Relaxed structures: Ba2LaCu2TaO8

One point defect at a time was put into Ba2LaCu2TaO8: O vacancy (next to 2 Ta); Cu vacancy. The perfect cell has 28 atoms. Its lattice was held, and the atoms relaxed.

Ba2LaCu2TaO8 (P4/mmm), relaxed in r2SCAN (VASP):
{"group": "P4/mmm", "cell": {"a": 3.973, "c": 12.058}, "sites": [["Ba", "2g", 0, 0, 0.1948], ["Cu", "2h", 0.5, 0.5, 0.3551], ["La", "1b", 0, 0, 0.5], ["O", "2f", 0, 0.5, 0], ["O", "2h", 0.5, 0.5, 0.1631], ["O", "4i", 0, 0.5, 0.37], ["Ta", "1c", 0.5, 0.5, 0]]}

A neutral O vacancy (next to 2 Ta) in Ba2LaCu2TaO8 (P4/mmm), 28-atom cell, relaxed in r2SCAN (VASP):
{"group": "Fmmm", "cell": {"a": 7.947, "b": 7.947, "c": 24.116}, "sites": [["Ba", "16n", 0.248, 0, 0.3938], ["Cu", "16m", 0, 0.2493, 0.1857], ["La", "8d", 0.25, 0, 0.25], ["O", "4b", 0, 0, 0.5], ["O", "8e", 0.25, 0.25, 0], ["O", "8i", 0, 0, 0.1869], ["O", "8i", 0, 0, 0.316], ["O", "16j", 0.25, 0.25, 0.1846], ["O", "16m", 0, 0.1909, 0.0742], ["Ta", "8h", 0, 0.2376, 0.5]]}

A neutral O vacancy (next to 2 Ta) in Ba2LaCu2TaO8 (P4/mmm), 28-atom cell, relaxed in PBEsol (VASP):
{"group": "Fmmm", "cell": {"a": 7.912, "b": 7.912, "c": 23.794}, "sites": [["Ba", "16n", 0.2482, 0, 0.3941], ["Cu", "16m", 0, 0.2493, 0.1861], ["La", "8d", 0.25, 0, 0.25], ["O", "4b", 0, 0, 0.5], ["O", "8e", 0.25, 0.25, 0], ["O", "8i", 0, 0, 0.1869], ["O", "8i", 0, 0, 0.3163], ["O", "16j", 0.25, 0.25, 0.1843], ["O", "16m", 0, 0.1894, 0.0753], ["Ta", "8h", 0, 0.2383, 0.5]]}

A neutral Cu vacancy in Ba2LaCu2TaO8 (P4/mmm), 28-atom cell, relaxed in r2SCAN (VASP):
27
Lattice="-3.9734 3.9734 0 -3.9734 -3.9734 0 3.9734 0 12.0579" pbc="T T T"
Ta -1.987 -1.987 0.039
Ta -1.987 1.987 0.025
O -3.974 -1.987 0.106
O -5.96 -0.001 0.106
O -1.987 0.001 0.106
O -3.973 1.987 0.106
O -1.987 -1.987 2.049
O -1.987 1.987 2.089
Ba -3.973 0 2.319
Ba 0 0 2.319
Cu -1.987 -1.987 4.194
Cu -1.987 1.987 4.166
O -3.957 -1.987 4.426
O -5.96 0.017 4.426
O -1.987 -0.017 4.426
O -3.99 1.987 4.426
La -3.973 0 6.098
La 0 0 6.098
O 0.153 -1.987 7.541
O 1.987 -0.153 7.541
O -1.987 0.153 7.541
O -0.153 1.987 7.541
Cu -1.987 1.987 7.602
Ba -3.973 0 9.598
Ba 0 0 9.598
O -1.987 -1.987 10.196
O -1.987 1.987 10.174

A neutral Cu vacancy in Ba2LaCu2TaO8 (P4/mmm), 28-atom cell, relaxed in PBEsol (VASP):
27
Lattice="-3.9558 3.9558 0 -3.9558 -3.9558 0 3.9558 0 11.8969" pbc="T T T"
Ta -1.978 -1.978 0.034
Ta -1.978 1.978 0.021
O -3.955 -1.978 0.108
O -5.934 0 0.108
O -1.978 0 0.108
O -3.956 1.978 0.108
O -1.978 -1.978 2.044
O -1.978 1.978 2.074
Ba -3.956 0 2.297
Ba 0 0 2.297
Cu -1.978 -1.978 4.117
Cu -1.978 1.978 4.108
O -3.943 -1.978 4.37
O -5.934 0.012 4.37
O -1.978 -0.012 4.37
O -3.968 1.978 4.37
La -3.956 0 6.008
La 0 0 6.008
O 0.144 -1.978 7.451
O 1.978 -0.144 7.451
O -1.978 0.144 7.451
Cu -1.978 1.978 7.507
O -0.144 1.978 7.451
Ba -3.956 0 9.457
Ba 0 0 9.457
O -1.978 -1.978 10.031
O -1.978 1.978 10.012
